Computed properties of Bi3SbS3Te3 (Cm)

The starting structure is that of Bi2Te3 (R-3m), with 1/2 of the Te replaced by S and 1/4 of the Bi replaced by Sb in one ordered arrangement.

How was it computed?
We optimised the atoms and lattice with plane-wave PBEsol in VASP, keeping the symmetry. We then ran the hybrid HSE06@PBE (GPAW) on the result. For comparison we relaxed it with the machine-learned potential PET-OMat-S.

Computing times, on virtual CPUs of a shared server
Method | k-points | One run
PBEsol (VASP) | 6×4×6 | not given
HSE06@PBE (GPAW) | 3×2×3 | 4.6 min on 4 CPUs
PET-OMat-S | n/a | under 1 s on 1 CPU
One run is the wall time to compute the 10-atom cell from scratch, at fixed geometry with those k-points, plus any analysis of its bands, orbitals and charges, which differs between methods.

Spin-orbit coupling is left out of the properties listed below, though the crystal holds Bi and Te. The formation energy's elemental references include the S8 molecule.

What does the calculation predict?
Property | Method and value
Band gap (eV) | PBEsol gives 0.62, HSE06@PBE gives 1.09
Formation energy (eV/atom) | PBEsol gives −0.221, PET-OMat-S gives −0.217
Volume per atom (Å³) | PBEsol gives 29.60, PET-OMat-S gives 33.85
Bulk modulus (GPa) | PBEsol gives 26, PET-OMat-S gives 13
Harmonic-mean electron mass (m_e) | PBEsol gives 0.179
Harmonic-mean hole mass (m_e) | PBEsol gives 0.31

In PBEsol the gap is direct; the valence edge is mainly Te p and S p; the conduction edge is mainly Bi p and Sb p.

What is known of its stability?
At 0 K, PBEsol finds no imaginary vibration at the zone centre.

Where are the atoms?
The crystal is monoclinic (Cm). Its primitive cell in extended XYZ format, in Å:
10
Lattice="0 4.16 0 -0.8613 0 7.1326 9.9794 -2.08 -0.0427" pbc="T T T"
S 3.152 0 2.68
S 2.73 2.08 6.466
S 6.009 2.08 4.322
Sb 2.033 2.08 1.423
Te 0.084 0 0.038
Te 5.968 0 0.674
Te -0.307 2.08 3.552
Bi 7.558 2.08 2.137
Bi 7.29 0 5.622
Bi 1.524 0 5.012